Relaxed structures: ZnMoO4

In ZnMoO4, one Mo atom in 4 was replaced by Ta or W. All runs used one cell of 24 atoms, in which the atoms and the lattice relaxed.

Ta substituting for Mo in ZnMoO4 (P2/c), 1 in 4, spin-polarized, relaxed in r2SCAN:
24
Lattice="-4.6499 0 -4.9016 4.6892 0 -4.9215 -4.6696 -5.7288 0.0099" pbc="T T T"
Mo -2.289 -3.934 -8.591
Zn 0.034 -1.075 -8.595
O -5.778 -5.02 -7.829
O -1.286 -2.264 -7.734
O -3.331 -3.484 -7.061
O 1.177 -0.706 -6.911
Zn -4.676 -4.724 -6.133
Ta -2.31 -1.809 -6.135
O 3.542 -0.706 -5.378
O -1.04 -0.663 -5.336
O -5.982 -3.478 -5.205
O -1.29 -3.484 -5.208
O 1.333 -2.248 -4.628
O -3.506 -5.005 -4.451
O -3.334 -2.264 -4.535
O -8.182 -5.02 -4.42
Mo -2.331 -3.934 -3.678
Zn 0.015 -1.031 -3.684
O -5.804 -5.005 -2.896
O -1.303 -2.248 -2.739
O -3.328 -3.478 -2.142
O 1.07 -0.663 -2.031
Zn -4.634 -4.724 -1.215
Mo -2.33 -1.782 -1.223

Ta substituting for Mo in ZnMoO4 (P2/c), 1 in 4, spin-polarized, relaxed in PBEsol:
24
Lattice="-4.6371 0 -4.8911 4.6788 0 -4.9134 -4.6579 -5.7157 0.0111" pbc="T T T"
Mo -2.284 -3.912 -8.573
Zn 0.037 -1.063 -8.579
O -5.754 -5.008 -7.815
O -1.283 -2.262 -7.726
O -3.323 -3.474 -7.038
O 1.171 -0.71 -6.898
Zn -4.662 -4.72 -6.119
Ta -2.303 -1.802 -6.122
O 3.539 -0.71 -5.369
O -1.031 -0.658 -5.326
O -5.966 -3.468 -5.203
O -1.283 -3.474 -5.207
O 1.331 -2.251 -4.612
O -3.323 -2.262 -4.519
O -8.168 -5.008 -4.407
O -3.498 -4.991 -4.442
Mo -2.322 -3.912 -3.671
Zn 0.016 -1.025 -3.677
O -5.787 -4.991 -2.889
O -1.299 -2.251 -2.742
O -3.318 -3.468 -2.128
O 1.062 -0.658 -2.027
Zn -4.623 -4.72 -1.212
Mo -2.324 -1.793 -1.22

W substituting for Mo in ZnMoO4 (P2/c), 1 in 4, relaxed in r2SCAN:
24
Lattice="-4.6605 0 -4.8754 4.6921 0 -4.8877 -4.6763 -5.7358 0.0061" pbc="T T T"
Mo -2.298 -3.95 -8.551
Zn 0.028 -1.072 -8.543
O -5.791 -5.02 -7.784
O -1.29 -2.26 -7.626
O -3.322 -3.467 -7.018
O 1.167 -0.7 -6.864
Zn -4.658 -4.682 -6.101
W -2.318 -1.815 -6.099
O -1.123 -0.707 -5.345
O 3.548 -0.7 -5.346
O -5.978 -3.478 -5.17
O -1.315 -3.467 -5.18
O -3.347 -2.26 -4.572
O 1.339 -2.259 -4.596
O -8.198 -5.02 -4.401
O -3.52 -5.025 -4.415
Zn 0.012 -1.07 -3.661
Mo -2.339 -3.95 -3.646
O -5.809 -5.025 -2.895
O -1.316 -2.259 -2.726
O -3.351 -3.478 -2.14
O 1.147 -0.707 -1.977
Zn -4.671 -4.682 -1.209
Mo -2.334 -1.775 -1.217

W substituting for Mo in ZnMoO4 (P2/c), 1 in 4, relaxed in PBEsol:
24
Lattice="-4.6473 0 -4.8684 4.6807 0 -4.8825 -4.664 -5.719 0.0071" pbc="T T T"
Mo -2.292 -3.926 -8.541
Zn 0.029 -1.056 -8.532
O -5.769 -5.007 -7.777
O -1.286 -2.256 -7.627
O -3.314 -3.455 -6.999
O 1.161 -0.701 -6.852
Zn -4.644 -4.679 -6.091
W -2.311 -1.819 -6.091
O -1.111 -0.702 -5.34
O 3.545 -0.701 -5.344
O -5.963 -3.465 -5.174
O -1.309 -3.455 -5.182
O -3.336 -2.256 -4.555
O 1.337 -2.256 -4.579
O -8.182 -5.007 -4.391
O -3.514 -5.008 -4.405
Zn 0.013 -1.057 -3.657
Mo -2.33 -3.926 -3.641
O -5.789 -5.008 -2.894
O -1.312 -2.256 -2.734
O -3.34 -3.465 -2.125
O 1.136 -0.702 -1.973
Zn -4.658 -4.679 -1.208
Mo -2.328 -1.784 -1.215
